Hexagonal Ta3MoN4 from first principles

This crystal was modelled from W3MoN4 (P-6m2; itself made from WN by substitution) by replacing W by Ta.

Structure relaxed by r2SCAN in our DFT code. Relaxed separately: the hybrid HSE06 (our DFT code) and PBEsol (our DFT code).

Computing times, on virtual CPUs of a shared AMD EPYC server
Method | k-points | One run
r2SCAN (our DFT code) | 8×8×14 | 60 s on 1 CPU
PBEsol (our DFT code) | 8×8×14 | 43 s on 1 CPU
LAK (VASP) | 8×8×14 | not given
HSE06 (our DFT code) | 7×7×11 | 66 s on 6 CPUs
HISS+SOC (our DFT code) | 7×7×11 | 4.8 min on 16 CPUs
PBEsol+DMFT (w2dynamics) | 18×10×10 | not given
One run is the wall time to compute the 8-atom cell from scratch, at fixed geometry with those k-points, plus any analysis of its bands, orbitals and charges, which differs between methods. DMFT's k-points and times are for primitive cells, which can have fewer atoms, and one run covers its bands and all the iterations of its loop.

The resistivity is only the part that phonons cause in a perfect, ordered crystal, by the Boltzmann equation with harmonic phonons and no thermal expansion. In tests, half of 74 compounds measured 1.1 to 2 times r2SCAN's value, or 1.2 to 2.1 times PBEsol's, in part from their defects. A quarter measured more, carbides often several times as much, and a few about a third less than was computed. Spin-orbit coupling is left out, and can matter with Ta: in tests with Ta, W, Re, Ir and Pt, leaving it out put the resistivity 4 to 36% low. The mean over directions is the inverse of the mean conductivity, and is near a polycrystal's value. HSE06 tends to make a metal's bands too wide and its moments too large, so a GGA is often nearer to measurement.

{"space_group": "P-6m2 (No. 187)", "abc_angstrom": [5.845, 5.845, 2.867], "angles": [90, 90, 120], "sites": [["N", "1e", 0.6667, 0.3333, 0], ["N", "3j", 0.1651, 0.3302, 0], ["Mo", "1d", 0.3333, 0.6667, 0.5], ["Ta", "3k", 0.3317, 0.1659, 0.5]]}

Method | Formation energy (eV/atom) | Volume per atom (Å³) | Resistivity from phonons at 300 K (mean over directions), in μΩ cm | Bulk modulus (GPa)
r2SCAN | −1.100 | 10.60 | 32.7 | n/a
HSE06 | −1.028 | 10.47 | n/a | 374
PBEsol | −1.124 | 10.45 | 27.4 | 364

It has no band gap in r2SCAN, and the states at the Fermi level are mainly Ta d and Mo d. It has none in HSE06 or HISS+SOC either. Dynamical mean-field theory (PBEsol+DMFT in w2dynamics; U = 3.7 eV and J = 0.53 eV on Mo d; a static U of 6 eV on N p) describes the paramagnet at 600 K. Such results depend on U and J, and some true Mott insulators stay metals. The paramagnet is a Fermi liquid. It has a mass enhancement of 1.1 and no large unscreened d moment.

At 0 K, r2SCAN finds no imaginary vibration in a supercell of 160 atoms.